Computed properties of ScAgZn6 (Amm2)

ScAgZn6 was modelled from TiAgZn6 (P4/mmm) by replacing Ti by Hf, then replacing Hf by Sc, then rearranging the Sc and Ag atoms into a pattern of space group Amm2.

r2SCAN: meta-GGA DFT (VASP), gave the structure
PBEsol: plane-wave DFT (VASP), relaxed for itself
PET-OMat-S: machine-learned potential, relaxed for itself

Computing times, on virtual CPUs of a shared AMD EPYC server
Method | k-points | One run
r2SCAN (VASP) | 6×5×6 | not given
r2SCAN (GPAW) | 6×5×6 | 39 min on 8 CPUs
PBEsol (VASP) | 6×5×6 | not given
PET-OMat-S | n/a | under 1 s on 1 CPU
One run is the wall time to compute the 24-atom cell from scratch, at fixed geometry with those k-points, plus any analysis of its bands, orbitals and charges, which differs between methods.

The density of states is a broadened average over interpolated bands, and can be 20% or more from the value at the Fermi level itself.

Formation energy (eV/atom): r2SCAN gives −0.123, PBEsol gives −0.133, PET-OMat-S gives −0.140
Volume per atom (Å³): r2SCAN gives 15.66, PBEsol gives 15.33, PET-OMat-S gives 16.33
Bulk modulus (GPa): PET-OMat-S gives 74
Density of states within 0.4 eV of E_F (states/eV per atom): r2SCAN gives 0.38, PBEsol gives 0.40

It has no band gap in r2SCAN, and the states at the Fermi level are mainly Sc d and Zn p.

At 0 K, PET-OMat-S finds no imaginary vibration in a supercell of 48 atoms. In r2SCAN another ordering, of space group Cmmm, lies 34 meV/atom lower.

data_ScAgZn6
_symmetry_space_group_name_H-M 'Amm2'
_symmetry_Int_Tables_number 38
_cell_length_a 7.756
_cell_length_b 5.723
_cell_length_c 16.937
_cell_angle_alpha 90
_cell_angle_beta 90
_cell_angle_gamma 90
loop_
_atom_site_label
_atom_site_fract_x
_atom_site_fract_y
_atom_site_fract_z
Sc1 0 0 0.9944
Sc2 0 0 0.3314
Ag1 0 0 0.6642
Zn1 0 0 0.4976
Zn2 0 0 0.8287
Zn3 0 0 0.1655
Zn4 0.5 0 0.5006
Zn5 0.5 0 0.8343
Zn6 0.5 0 0.1725
Zn7 0.2552 0.2545 0.4154
Zn8 0.2556 0.2513 0.2496
Zn9 0.2473 0.2482 0.0853
Sc3 0.5 0 0.0065
Ag2 0.5 0 0.3387
Ag3 0.5 0 0.6643